Relaxed structures: TiPtGe

In TiPtGe, one Ge atom in 8 was replaced by Cr, Mo or Pd. All runs used one cell of 24 atoms, in which the atoms and the lattice relaxed.

TiPtGe (F-43m), relaxed in vdW-DF3-opt1 (Quantum ESPRESSO):
{"group": "F-43m", "cell": {"a": 5.924}, "sites": [["Ge", "4b", 0, 0, 0.5], ["Pt", "4d", 0.25, 0.25, 0.75], ["Ti", "4a", 0, 0, 0]]}

TiPtGe (F-43m), relaxed in optB88-vdW (VASP):
{"group": "F-43m", "cell": {"a": 5.996}, "sites": [["Ge", "4b", 0, 0, 0.5], ["Pt", "4d", 0.25, 0.25, 0.75], ["Ti", "4a", 0, 0, 0]]}

Cr substituting for Ge in TiPtGe (F-43m), 1 in 8, spin-polarized, relaxed in r2SCAN (our DFT code):
{"group": "F-43m", "cell": {"a": 11.93}, "sites": [["Cr", "4d", 0.25, 0.25, 0.75], ["Ge", "4c", 0.25, 0.25, 0.25], ["Ge", "24f", 0, 0, 0.2498], ["Pt", "16e", 0.1249, 0.1249, 0.1249], ["Pt", "16e", 0.1254, 0.1254, 0.6254], ["Ti", "4a", 0, 0, 0], ["Ti", "4b", 0, 0, 0.5], ["Ti", "24g", 0.002, 0.25, 0.25]]}

Cr substituting for Ge in TiPtGe (F-43m), 1 in 8, spin-polarized, relaxed in PBEsol (our DFT code):
{"group": "F-43m", "cell": {"a": 11.863}, "sites": [["Cr", "4d", 0.25, 0.25, 0.75], ["Ge", "4c", 0.25, 0.25, 0.25], ["Ge", "24f", 0, 0, 0.2503], ["Pt", "16e", 0.1248, 0.1248, 0.1248], ["Pt", "16e", 0.1267, 0.1267, 0.6267], ["Ti", "4a", 0, 0, 0], ["Ti", "4b", 0, 0, 0.5], ["Ti", "24g", 0.0019, 0.25, 0.25]]}

Cr substituting for Ge in TiPtGe (F-43m), 1 in 8, spin-polarized, relaxed in optB88-vdW (VASP):
{"group": "F-43m", "cell": {"a": 12.013}, "sites": [["Cr", "4d", 0.25, 0.25, 0.75], ["Ge", "4c", 0.25, 0.25, 0.25], ["Ge", "24f", 0, 0, 0.2503], ["Pt", "16e", 0.1248, 0.1248, 0.1248], ["Pt", "16e", 0.127, 0.127, 0.627], ["Ti", "4a", 0, 0, 0], ["Ti", "4b", 0, 0, 0.5], ["Ti", "24g", 0.0017, 0.25, 0.25]]}

Cr substituting for Ge in TiPtGe (F-43m), 1 in 8, spin-polarized, relaxed in r2SCAN+rVV10 (our DFT code):
{"group": "F-43m", "cell": {"a": 11.895}, "sites": [["Cr", "4d", 0.25, 0.25, 0.75], ["Ge", "4c", 0.25, 0.25, 0.25], ["Ge", "24f", 0, 0, 0.2498], ["Pt", "16e", 0.1249, 0.1249, 0.1249], ["Pt", "16e", 0.1255, 0.1255, 0.6255], ["Ti", "4a", 0, 0, 0], ["Ti", "4b", 0, 0, 0.5], ["Ti", "24g", 0.002, 0.25, 0.25]]}

Cr substituting for Ge in TiPtGe (F-43m), 1 in 8, spin-polarized, relaxed in HSE06 (our DFT code):
{"group": "F-43m", "cell": {"a": 11.902}, "sites": [["Cr", "4d", 0.25, 0.25, 0.75], ["Ge", "4c", 0.25, 0.25, 0.25], ["Ge", "24f", 0, 0, 0.2496], ["Pt", "16e", 0.1246, 0.1246, 0.6246], ["Pt", "16e", 0.1249, 0.1249, 0.1249], ["Ti", "4a", 0, 0, 0], ["Ti", "4b", 0, 0, 0.5], ["Ti", "24g", 0.0022, 0.25, 0.25]]}

Mo substituting for Ge in TiPtGe (F-43m), 1 in 8, spin-polarized, relaxed in r2SCAN (our DFT code):
{"group": "F-43m", "cell": {"a": 11.958}, "sites": [["Ge", "4c", 0.25, 0.25, 0.25], ["Ge", "24f", 0, 0, 0.2512], ["Mo", "4d", 0.25, 0.25, 0.75], ["Pt", "16e", 0.1247, 0.1247, 0.1247], ["Pt", "16e", 0.1258, 0.1258, 0.6258], ["Ti", "4a", 0, 0, 0], ["Ti", "4b", 0, 0, 0.5], ["Ti", "24g", 0.0029, 0.25, 0.25]]}

Mo substituting for Ge in TiPtGe (F-43m), 1 in 8, spin-polarized, relaxed in PBEsol (our DFT code):
{"group": "F-43m", "cell": {"a": 11.897}, "sites": [["Ge", "4c", 0.25, 0.25, 0.25], ["Ge", "24f", 0, 0, 0.2512], ["Mo", "4d", 0.25, 0.25, 0.75], ["Pt", "16e", 0.1246, 0.1246, 0.1246], ["Pt", "16e", 0.1262, 0.1262, 0.6262], ["Ti", "4a", 0, 0, 0], ["Ti", "4b", 0, 0, 0.5], ["Ti", "24g", 0.0027, 0.25, 0.25]]}

Mo substituting for Ge in TiPtGe (F-43m), 1 in 8, spin-polarized, relaxed in optB88-vdW (VASP):
{"group": "F-43m", "cell": {"a": 12.047}, "sites": [["Ge", "4c", 0.25, 0.25, 0.25], ["Ge", "24f", 0, 0, 0.2513], ["Mo", "4d", 0.25, 0.25, 0.75], ["Pt", "16e", 0.1246, 0.1246, 0.1246], ["Pt", "16e", 0.1265, 0.1265, 0.6265], ["Ti", "4a", 0, 0, 0], ["Ti", "4b", 0, 0, 0.5], ["Ti", "24g", 0.0025, 0.25, 0.25]]}

Mo substituting for Ge in TiPtGe (F-43m), 1 in 8, spin-polarized, relaxed in r2SCAN+rVV10 (our DFT code):
{"group": "F-43m", "cell": {"a": 11.924}, "sites": [["Ge", "4c", 0.25, 0.25, 0.25], ["Ge", "24f", 0, 0, 0.2512], ["Mo", "4d", 0.25, 0.25, 0.75], ["Pt", "16e", 0.1247, 0.1247, 0.1247], ["Pt", "16e", 0.1258, 0.1258, 0.6258], ["Ti", "4a", 0, 0, 0], ["Ti", "4b", 0, 0, 0.5], ["Ti", "24g", 0.0029, 0.25, 0.25]]}

Mo substituting for Ge in TiPtGe (F-43m), 1 in 8, spin-polarized, relaxed in HSE06 (our DFT code):
{"group": "F-43m", "cell": {"a": 11.922}, "sites": [["Ge", "4c", 0.25, 0.25, 0.25], ["Ge", "24f", 0, 0, 0.2511], ["Mo", "4d", 0.25, 0.25, 0.75], ["Pt", "16e", 0.1247, 0.1247, 0.1247], ["Pt", "16e", 0.1255, 0.1255, 0.6255], ["Ti", "4a", 0, 0, 0], ["Ti", "4b", 0, 0, 0.5], ["Ti", "24g", 0.0027, 0.25, 0.25]]}

Pd substituting for Ge in TiPtGe (F-43m), 1 in 8, relaxed in r2SCAN (our DFT code):
{"group": "F-43m", "cell": {"a": 11.926}, "sites": [["Ge", "4c", 0.25, 0.25, 0.25], ["Ge", "24f", 0, 0, 0.2477], ["Pd", "4d", 0.25, 0.25, 0.75], ["Pt", "16e", 0.1204, 0.1204, 0.6204], ["Pt", "16e", 0.1253, 0.1253, 0.1253], ["Ti", "4a", 0, 0, 0], ["Ti", "4b", 0, 0, 0.5], ["Ti", "24g", 0.0003, 0.25, 0.75]]}

Pd substituting for Ge in TiPtGe (F-43m), 1 in 8, relaxed in PBEsol (our DFT code):
{"group": "F-43m", "cell": {"a": 11.869}, "sites": [["Ge", "4c", 0.25, 0.25, 0.25], ["Ge", "24f", 0, 0, 0.2476], ["Pd", "4d", 0.25, 0.25, 0.75], ["Pt", "16e", 0.1205, 0.1205, 0.6205], ["Pt", "16e", 0.1254, 0.1254, 0.1254], ["Ti", "4a", 0, 0, 0], ["Ti", "4b", 0, 0, 0.5], ["Ti", "24g", 0.0005, 0.25, 0.75]]}

Pd substituting for Ge in TiPtGe (F-43m), 1 in 8, relaxed in vdW-DF3-opt1 (Quantum ESPRESSO):
{"group": "F-43m", "cell": {"a": 11.88}, "sites": [["Ge", "4c", 0.25, 0.25, 0.25], ["Ge", "24f", 0, 0, 0.2476], ["Pd", "4d", 0.25, 0.25, 0.75], ["Pt", "16e", 0.1203, 0.1203, 0.6203], ["Pt", "16e", 0.1254, 0.1254, 0.1254], ["Ti", "4a", 0, 0, 0], ["Ti", "4b", 0, 0, 0.5], ["Ti", "24g", 0.0005, 0.25, 0.75]]}

Pd substituting for Ge in TiPtGe (F-43m), 1 in 8, relaxed in optB88-vdW (VASP):
{"group": "F-43m", "cell": {"a": 12.021}, "sites": [["Ge", "4c", 0.25, 0.25, 0.25], ["Ge", "24f", 0, 0, 0.2475], ["Pd", "4d", 0.25, 0.25, 0.75], ["Pt", "16e", 0.1206, 0.1206, 0.6206], ["Pt", "16e", 0.1254, 0.1254, 0.1254], ["Ti", "4a", 0, 0, 0], ["Ti", "4b", 0, 0, 0.5], ["Ti", "24g", 0.0006, 0.25, 0.75]]}

Pd substituting for Ge in TiPtGe (F-43m), 1 in 8, relaxed in r2SCAN+rVV10 (our DFT code):
{"group": "F-43m", "cell": {"a": 11.89}, "sites": [["Ge", "4c", 0.25, 0.25, 0.25], ["Ge", "24f", 0, 0, 0.2476], ["Pd", "4d", 0.25, 0.25, 0.75], ["Pt", "16e", 0.1205, 0.1205, 0.6205], ["Pt", "16e", 0.1254, 0.1254, 0.1254], ["Ti", "4a", 0, 0, 0], ["Ti", "4b", 0, 0, 0.5], ["Ti", "24g", 0.0003, 0.25, 0.75]]}
